Relaxed structures: NaLaTi2O6

The amount of Nb in NaLaTi2O6 was varied, by putting it in place of one Ti atom in cells of 40 and 20 atoms. In each cell the atoms and the lattice relaxed.

Nb substituting for Ti in NaLaTi2O6 (I-42m), 12.5% Nb, spin-polarized, relaxed in r2SCAN (VASP):
{"group": "I-4", "cell": {"a": 7.71, "c": 15.711}, "sites": [["La", "8g", 0.2433, 0.7544, 0.3719], ["Na", "8g", 0.246, 0.7534, 0.6264], ["Nb", "2a", 0, 0, 0], ["O", "4e", 0, 0, 0.1254], ["O", "4e", 0, 0, 0.375], ["O", "4f", 0, 0.5, 0.1247], ["O", "4f", 0, 0.5, 0.6249], ["O", "8g", 0.0434, 0.2498, 0.2494], ["O", "8g", 0.0438, 0.2496, 0.7494], ["O", "8g", 0.0498, 0.7497, 0.4985], ["O", "8g", 0.0531, 0.7493, 0.9985], ["Ti", "2b", 0, 0, 0.5], ["Ti", "2c", 0, 0.5, 0.25], ["Ti", "2d", 0, 0.5, 0.75], ["Ti", "4e", 0, 0, 0.2504], ["Ti", "4f", 0, 0.5, 0.5004]]}

Nb substituting for Ti in NaLaTi2O6 (I-42m), 12.5% Nb, spin-polarized, relaxed in PBEsol (VASP):
{"group": "I-4", "cell": {"a": 7.676, "c": 15.653}, "sites": [["La", "8g", 0.2433, 0.7543, 0.3719], ["Na", "8g", 0.2463, 0.7531, 0.6264], ["Nb", "2a", 0, 0, 0], ["O", "4e", 0, 0, 0.1255], ["O", "4e", 0, 0, 0.375], ["O", "4f", 0, 0.5, 0.1247], ["O", "4f", 0, 0.5, 0.6249], ["O", "8g", 0.0441, 0.2498, 0.2489], ["O", "8g", 0.0446, 0.2496, 0.7489], ["O", "8g", 0.0508, 0.7498, 0.4978], ["O", "8g", 0.0543, 0.7491, 0.9978], ["Ti", "2b", 0, 0, 0.5], ["Ti", "2c", 0, 0.5, 0.25], ["Ti", "2d", 0, 0.5, 0.75], ["Ti", "4e", 0, 0, 0.2506], ["Ti", "4f", 0, 0.5, 0.5004]]}

Nb substituting for Ti in NaLaTi2O6 (I-42m), 25% Nb, spin-polarized, relaxed in r2SCAN (VASP):
{"group": "P-4", "cell": {"a": 5.475, "c": 7.881}, "sites": [["La", "2g", 0, 0.5, 0.7636], ["Na", "2g", 0, 0.5, 0.2446], ["Nb", "1d", 0.5, 0.5, 0.5], ["O", "2e", 0, 0, 0.2507], ["O", "2f", 0.5, 0.5, 0.2489], ["O", "4h", 0.1943, 0.3041, 0.5043], ["O", "4h", 0.2106, 0.7097, 0.9997], ["Ti", "1a", 0, 0, 0], ["Ti", "1b", 0, 0, 0.5], ["Ti", "1c", 0.5, 0.5, 0]]}

Nb substituting for Ti in NaLaTi2O6 (I-42m), 25% Nb, spin-polarized, relaxed in PBEsol (VASP):
{"group": "P-4", "cell": {"a": 5.449, "c": 7.852}, "sites": [["La", "2g", 0, 0.5, 0.7638], ["Na", "2g", 0, 0.5, 0.2444], ["Nb", "1d", 0.5, 0.5, 0.5], ["O", "2e", 0, 0, 0.2507], ["O", "2f", 0.5, 0.5, 0.2487], ["O", "4h", 0.1925, 0.3055, 0.5054], ["O", "4h", 0.2103, 0.7095, 0.999], ["Ti", "1a", 0, 0, 0], ["Ti", "1b", 0, 0, 0.5], ["Ti", "1c", 0.5, 0.5, 0]]}
